Rb5AgO2Se (P4/mmm)

Rb5AgO2Se was built from Rb5AgO2Te (P4/mmm) by replacing Te by Se.

VASP relaxed the cell in HSE06, with PBE PAW potentials (O, Se, Rb_sv, Ag), a 520 eV cutoff, Gaussian smearing of 0.02 eV, 25% exact exchange screened at 0.2 1/Å, and energies, forces and stresses corrected to twice the k-points along each axis by r2SCAN's change. A copy was also relaxed with r2SCAN (VASP) and the machine-learned potential MACE-MPA-0.

Computing times, on virtual CPUs of a shared Intel Xeon server
Method | k-points | One run
HSE06 (VASP) | 3×3×2 | 6 min on 4 CPUs
r2SCAN (VASP) | 5×5×3 | 4 min on 1 CPU
MS2 (VASP) | 5×5×3 | 5.7 min on 1 CPU
r2SCAN-L (VASP) | 5×5×3 | 97 s on 6 CPUs
DD-r2SCANH (VASP) | 3×3×2 | 2.2 min on 8 CPUs
G0W0@PBE (VASP) | 3×3×2 | 17 min on 16 CPUs
evGW@r2SCAN (VASP) | 2×2×1 | 17 min on 16 CPUs
MACE-MPA-0 | n/a | under 1 s on 1 CPU
One run is the wall time to compute the 9-atom cell from scratch, at fixed geometry with those k-points, plus any analysis of its bands, orbitals and charges, which differs between methods. One run of DD-r2SCANH (VASP) leaves out the run for its permittivity. Semilocal runs correct the energies, forces and stresses of HSE06 (VASP) for a coarse k-mesh, and a single run's time leaves them out.

The HSE06 k-mesh is coarse, which can put its gap about 0.05 eV off.

data_Rb5AgO2Se
_symmetry_space_group_name_H-M 'P4/mmm'
_symmetry_Int_Tables_number 123
_cell_length_a 5.573
_cell_length_b 5.573
_cell_length_c 9.55
_cell_angle_alpha 90
_cell_angle_beta 90
_cell_angle_gamma 90
loop_
_atom_site_label
_atom_site_fract_x
_atom_site_fract_y
_atom_site_fract_z
O1 0 0 0.2892
Rb1 0 0 0
Rb2 0 0.5 0.2483
Ag1 0 0 0.5
Se1 0.5 0.5 0

Property | HSE06 | r2SCAN | MACE-MPA-0
Band gap (eV) | 2.44 | 1.59 | n/a
Formation energy (eV/atom) | −0.992 | −1.134 | −1.028
Volume per atom (Å³) | 32.95 | 32.62 | 33.18
Bulk modulus (GPa) | n/a | n/a | 21
Harmonic-mean electron mass (m_e) | n/a | 0.583 | n/a

In HSE06 the gap is nearly direct; the valence edge is mainly O p and Ag d; the conduction edge is mainly Ag d, Rb s and O p. evGW@r2SCAN tends to overestimate gaps. The self-consistent evGW@r2SCAN in the program VASP gives a band gap of 3.38 eV. The hybrid DD-r2SCANH in the program VASP disagrees on the band gap, giving 3.67 eV.

At 0 K, MACE-MPA-0 finds a vibration that is very soft or unstable.